Relaxed structures: MnFe2Si

In MnFe2Si, every Mn atom was replaced by Co or Cu. Each began in the structure of MnFe2Si, and the atoms and the lattice relaxed within its symmetry.

MnFe2Si (Fm-3m), spin-polarized, relaxed in BEEF-vdW (VASP):
{"group": "Fm-3m", "cell": {"a": 5.591}, "sites": [["Fe", "8c", 0.25, 0.25, 0.25], ["Mn", "4a", 0, 0, 0], ["Si", "4b", 0, 0, 0.5]]}

CoFe2Si (Fm-3m), spin-polarized, relaxed in PBEsol (VASP):
{"group": "Fm-3m", "cell": {"a": 5.516}, "sites": [["Co", "4a", 0, 0, 0], ["Fe", "8c", 0.25, 0.25, 0.25], ["Si", "4b", 0, 0, 0.5]]}

CoFe2Si (Fm-3m), spin-polarized, relaxed in LDA (GPAW):
{"group": "Fm-3m", "cell": {"a": 5.47}, "sites": [["Co", "4a", 0, 0, 0], ["Fe", "8c", 0.25, 0.25, 0.25], ["Si", "4b", 0, 0, 0.5]]}

CoFe2Si (Fm-3m), spin-polarized, relaxed in BEEF-vdW (VASP):
{"group": "Fm-3m", "cell": {"a": 5.61}, "sites": [["Co", "4a", 0, 0, 0], ["Fe", "8c", 0.25, 0.25, 0.25], ["Si", "4b", 0, 0, 0.5]]}

CoFe2Si (Fm-3m), spin-polarized, relaxed in r2SCAN (VASP) (doubtful):
{"group": "Fm-3m", "cell": {"a": 5.633}, "sites": [["Co", "4a", 0, 0, 0], ["Fe", "8c", 0.25, 0.25, 0.25], ["Si", "4b", 0, 0, 0.5]]}

CuFe2Si (Fm-3m), spin-polarized, relaxed in LDA (GPAW):
{"group": "Fm-3m", "cell": {"a": 5.493}, "sites": [["Cu", "4a", 0, 0, 0], ["Fe", "8c", 0.25, 0.25, 0.25], ["Si", "4b", 0, 0, 0.5]]}

CuFe2Si (Fm-3m), spin-polarized, relaxed in BEEF-vdW (VASP):
{"group": "Fm-3m", "cell": {"a": 5.631}, "sites": [["Cu", "4a", 0, 0, 0], ["Fe", "8c", 0.25, 0.25, 0.25], ["Si", "4b", 0, 0, 0.5]]}

CuFe2Si (Fm-3m), spin-polarized, relaxed in r2SCAN (VASP) (doubtful):
{"group": "Fm-3m", "cell": {"a": 5.682}, "sites": [["Cu", "4a", 0, 0, 0], ["Fe", "8c", 0.25, 0.25, 0.25], ["Si", "4b", 0, 0, 0.5]]}
